TaNbIrAl3 (P63mc)

This crystal was modelled from Ta2IrAl3 (P63/mmc) by replacing 50% of the Ta by Nb in an ordered pattern.

How was it computed?
The geometry is from r2SCAN (VASP, 450 eV cutoff) under symmetry constraints. Values from PBEsol (VASP), the machine-learned potential PET-OMat-S and BEEF-vdW (VASP) follow a separate relaxation.

Computing times, on virtual CPUs of a shared Intel Xeon server
Method | k-points | One run
r2SCAN (VASP) | 8×8×4 | not given
r2SCAN (GPAW) | 8×8×4 | 3.2 min on 8 CPUs
PBEsol (VASP) | 8×8×4 | not given
BEEF-vdW (VASP) | 8×8×4 | not given
PET-OMat-S | n/a | under 1 s on 1 CPU
PBEsol+DMFT (w2dynamics) | 8×8×4 | not given
One run is the wall time to compute the 12-atom cell from scratch, at fixed geometry with those k-points, plus any analysis of its bands, orbitals and charges, which differs between methods. DMFT's k-points and times are for primitive cells, which can have fewer atoms, and one run covers its bands and all the iterations of its loop.

BEEF-vdW is a GGA with nonlocal correlation for dispersion forces, fitted with surface chemistry in mind. The density of states is a broadened average over interpolated bands, and can be 20% or more from the value at the Fermi level itself.

Where are the atoms?
The crystal is hexagonal (P63mc). Its primitive cell in POSCAR format:
TaNbIrAl3
1.0
5.1498 0 0
-2.5749 4.4598 0
0 0 8.0169
Al Nb Ta Ir
6 2 2 2
Direct
0.8305 0.661 0.2497
0.1695 0.339 0.7497
0.1695 0.8305 0.7497
0.8305 0.1695 0.2497
0.339 0.1695 0.2497
0.661 0.8305 0.7497
0.3333 0.6667 0.0727
0.6667 0.3333 0.5727
0.6667 0.3333 0.9285
0.3333 0.6667 0.4285
0 0 0.9996
0 0 0.4996

What is known of its stability?
At 0 K, PET-OMat-S finds no imaginary vibration in a supercell of 48 atoms.

What does the calculation predict?
Property | r2SCAN | PBEsol | PET-OMat-S | BEEF-vdW
Formation energy (eV/atom) | −0.689 | −0.591 | −0.581 | −0.605
Volume per atom (Å³) | 15.34 | 15.20 | 15.63 | 15.60
Bulk modulus (GPa) | n/a | n/a | 167 | n/a
Density of states within 0.4 eV of E_F (states/eV per atom) | 0.51 | 0.53 | n/a | 0.56

It has no band gap in r2SCAN, and the states at the Fermi level are mainly Nb d, Ir d and Ta d. Dynamical mean-field theory (PBEsol+DMFT in w2dynamics; U = 3 eV and J = 0.48 eV on Nb d) describes the paramagnet at 600 K. Such results depend on U and J. The paramagnet is a Fermi liquid. It has a mass enhancement of 1.0 and no large unscreened d moment.